Orthorhombic OsSn2 from first principles

This crystal was built from FeSn2 (I4/mcm) by replacing Fe by Os.

We optimised the atoms and lattice with plane-wave PBEsol in VASP, keeping the symmetry. For comparison we relaxed it with the machine-learned potential SevenNet-0.

Computing times, on virtual CPUs of a shared Intel Xeon server
Method | k-points | One run
PBEsol (VASP) | 8×8×4 | 2.8 min on 6 CPUs
r2SCAN (VASP) | 8×8×4 | 7 min on 12 CPUs
SevenNet-0 | n/a | under 1 s on 1 CPU
One run is the wall time to compute the 12-atom cell from scratch, at fixed geometry with those k-points, plus any analysis of its bands, orbitals and charges, which differs between methods.

To within 0.02 Å, the relaxed crystal has the higher symmetry I4/mcm. In a test of crystals so near a higher symmetry, about one in twenty had stopped over 1 meV per atom short of its minimum. The density of states is a broadened average over interpolated bands, and can be 20% or more from the value at the Fermi level itself.

{"space_group": "Fmmm (No. 69)", "abc_angstrom": [5.685, 9.053, 9.07], "angles": [90, 90, 90], "sites": [["Os", "8f", 0.25, 0.25, 0.25], ["Sn", "8h", 0, 0.1597, 0], ["Sn", "8i", 0, 0, 0.3405]]}

At 0 K, SevenNet-0 finds it unstable, with imaginary vibration at the zone centre (down to 28i cm⁻¹). In PBEsol it is unstable against its elements.

Property | PBEsol | SevenNet-0
Formation energy (eV/atom) | 0.081 | 0.005
Volume per atom (Å³) | 19.45 | 20.44
Bulk modulus (GPa) | n/a | 114
Density of states within 0.4 eV of E_F (states/eV per atom) | 0.69 | n/a

It has no band gap in PBEsol, and the states at the Fermi level are mainly Os d.